Computed properties of Ca2AlNS2 (Cmc21)

This crystal was derived from Zn2AlNO2 (Cmc21) by replacing O by S, then replacing Zn by Ca.

The geometry is from HSE06 (VASP, 520 eV cutoff) under symmetry constraints. Single-point runs followed with G0W0@r2SCAN (VASP). Values from r2SCAN (VASP) follow a separate relaxation.

Computing times, on virtual CPUs of a shared Intel Xeon server
Method | k-points | One run
HSE06 (VASP) | 3×3×3 | 5.5 min on 16 CPUs
r2SCAN (VASP) | 4×4×4 | 4.2 min on 4 CPUs
r2SCAN+rVV10 (VASP) | 4×4×4 | 9.4 min on 4 CPUs
mTASK (VASP) | 4×4×4 | 33 min on 2 CPUs
TPSSh (VASP) | 3×3×2 | 4.5 min on 8 CPUs
G0W0@r2SCAN (VASP) | 3×3×3 | 33 min on 16 CPUs
evGW0@PBEsol (VASP) | 2×2×2 | 12 min on 16 CPUs
One run is the wall time to compute the 12-atom cell from scratch, at fixed geometry with those k-points, plus any analysis of its bands, orbitals and charges, which differs between methods. Semilocal runs correct the energies, forces and stresses of HSE06 (VASP) for a coarse k-mesh, and a single run's time leaves them out.

The cell's proportions changed by 25% as it relaxed. The G0W0@r2SCAN gap is rough, as its basis and k-mesh aren't fully converged. The formation energy's elemental references include the S8 molecule. The HSE06 k-mesh is coarse, which can put its gap about 0.05 eV off.

The crystal is orthorhombic (Cmc21). Its primitive cell in extended XYZ format, in Å:
12
Lattice="6.6253 -3.4062 0 6.6253 3.4062 0 0 0 5.6577" pbc="T T T"
N 6.625 -0.781 0.784
N 6.625 0.781 3.613
S 8.543 -2.009 3.178
S 4.708 2.009 0.349
S 4.708 -2.009 3.178
S 8.543 2.009 0.349
Al 6.625 -0.728 2.611
Al 6.625 0.728 5.44
Ca 8.547 -1.979 0.336
Ca 4.704 1.979 3.165
Ca 4.704 -1.979 0.336
Ca 8.547 1.979 3.165

Al has 2 N at 1.81 to 1.83 and 2 S at 2.37 Å.

Property | HSE06 | G0W0@r2SCAN | r2SCAN
Band gap (eV) | 4.05 | 4.52 | 3.28
Formation energy (eV/atom) | −1.741 | n/a | −1.877
Volume per atom (Å³) | 21.28 | n/a | 21.21
Harmonic-mean hole mass (m_e) | 1.65 | n/a | 1.87

In HSE06 the gap is indirect. The self-consistent evGW0@PBEsol in the program VASP gives a band gap of 4.39 eV.

At 0 K, the machine-learned potential PET-MAD-S 1.6 finds no imaginary vibration in a supercell of 24 atoms.